Relaxed structures: LiTaO3

In LiTaO3, every Li atom was replaced by K, Cu or Ag. Each began in the structure of LiTaO3, and the atoms and the lattice relaxed within its symmetry.

KTaO3 (Cmcm), unstable to distortion according to a learned potential, relaxed in PBEsol (Quantum ESPRESSO):
{"group": "Cmcm", "cell": {"a": 7.69, "b": 8.93, "c": 5.748}, "sites": [["K", "4b", 0, 0.5, 0], ["O", "4c", 0, 0.2627, 0.75], ["O", "8e", 0.1633, 0, 0], ["Ta", "4c", 0, 0.0626, 0.75]]}

CuTaO3 (Cmcm), relaxed in PBEsol (Quantum ESPRESSO):
{"group": "Cmcm", "cell": {"a": 7.279, "b": 7.472, "c": 5.479}, "sites": [["Cu", "4b", 0, 0.5, 0], ["O", "4c", 0, 0.3315, 0.75], ["O", "8e", 0.1723, 0, 0], ["Ta", "4c", 0, 0.084, 0.75]]}

AgTaO3 (Cmcm), relaxed in PBEsol (Quantum ESPRESSO):
{"group": "Cmcm", "cell": {"a": 7.283, "b": 8.283, "c": 5.599}, "sites": [["Ag", "4b", 0, 0.5, 0], ["O", "4c", 0, 0.2919, 0.75], ["O", "8e", 0.1716, 0, 0], ["Ta", "4c", 0, 0.0733, 0.75]]}
